Orthorhombic TaAsSe from first principles

This crystal was derived from TaAsTe (Immm) by replacing Te by Se.

The geometry is from r2SCAN (our DFT code, 500 eV cutoff) under symmetry constraints. Single-point runs followed with RPA@r2SCAN (VASP). Values from the hybrid HSE06 (our DFT code) and PBEsol (our DFT code) follow a separate relaxation.

Computing times, on virtual CPUs of a shared AMD EPYC server
Method | k-points | One run
r2SCAN (our DFT code) | 10×10×10 | 91 s on 1 CPU
r2SCAN (VASP) | 10×10×10 | not given
PBEsol (our DFT code) | 10×10×10 | 53 s on 1 CPU
r2SCAN+SOC (our DFT code) | 10×10×10 | 2.4 min on 2 CPUs
HSE06 (our DFT code) | 8×8×8 | 42 s on 8 CPUs
RPA@r2SCAN (VASP) | n/a | not given
One run is the wall time to compute the 6-atom cell from scratch, at fixed geometry with those k-points, plus any analysis of its bands, orbitals and charges, which differs between methods. The RPA's time for a cell covers about twenty starts of its program, on the primitive cell and several k-meshes, which count as one run.

The RPA's numerical error is about 5 meV per atom in a crystal with a clear gap and 15 in one without, or at times three times that, so it doesn't resolve smaller differences. HSE06 tends to make a metal's bands too wide and its moments too large, so a GGA is often nearer to measurement. The density of states is a broadened average over interpolated bands, and can be 20% or more from the value at the Fermi level itself.

{"space_group": "Immm (No. 71)", "abc_angstrom": [3.591, 5.181, 12.218], "angles": [90, 90, 90], "sites": [["As", "4g", 0, 0.2471, 0], ["Se", "4j", 0.5, 0, 0.2127], ["Ta", "4i", 0, 0, 0.3786]]}

Method | Formation energy (eV/atom) | Volume per atom (Å³) | Density of states at E_F (states/eV per atom)
r2SCAN | −0.611 | 18.95 | 0.44
HSE06 | −0.647 | 18.62 | 0.26
PBEsol | −0.570 | 18.40 | 0.53
RPA@r2SCAN | −0.627 | n/a | n/a

It has no band gap in r2SCAN, and the states at the Fermi level are mainly Ta d. It has none in HSE06 either.

At 0 K, the machine-learned potential PET-MAD-S 1.6 finds no imaginary vibration in a supercell of 48 atoms.